Cubic ScV3Ir12 from first principles

This crystal was built from VIr3 (Pm-3m) by replacing 25% of the V by Sc in an ordered pattern.

VASP relaxed the cell in r2SCAN, with PBE PAW potentials (Sc_sv, V_sv, Ir), a 500 eV cutoff, Gaussian smearing of 0.1 eV. A copy was also relaxed with PBEsol (GPAW), the machine-learned potential PET-OMat-S and SOGGA (VASP).

Computing times, on virtual CPUs of a shared AMD EPYC server
Method | k-points | One run
r2SCAN (VASP) | 6×6×6 | not given
PBEsol (GPAW) | 6×6×6 | 3.1 min on 8 CPUs
SOGGA (VASP) | 6×6×6 | not given
PET-OMat-S | n/a | under 1 s on 1 CPU
One run is the wall time to compute the 16-atom cell from scratch, at fixed geometry with those k-points, plus any analysis of its bands, orbitals and charges, which differs between methods.

SOGGA is a GGA for solids, which keeps the gradient expansion to second order. The density of states is a broadened average over interpolated bands, and can be 20% or more from the value at the Fermi level itself.

The crystal is cubic, Im-3m (No. 229), with a = 7.687 Å. Its sites are Sc 2a (0, 0, 0); V 6b (0, 0, 1/2); Ir 24h (0, 0.255, 0.255).

At 0 K, PET-OMat-S finds no imaginary vibration at the zone centre. Its r2SCAN energy of mixing from VIr3 and ScIr3 in the Pm-3m structure is −17 meV/atom.

Formation energy (eV/atom): r2SCAN gives −0.590, PBEsol gives −0.527, PET-OMat-S gives −0.534, SOGGA gives −0.531
Volume per atom (Å³): r2SCAN gives 14.20, PBEsol gives 13.93, PET-OMat-S gives 14.41, SOGGA gives 13.83
Bulk modulus (GPa): PET-OMat-S gives 289
Density of states within 0.4 eV of E_F (states/eV per atom): r2SCAN gives 0.61, PBEsol gives 0.64, SOGGA gives 0.62

It has no band gap in r2SCAN, and the states at the Fermi level are mainly Ir d.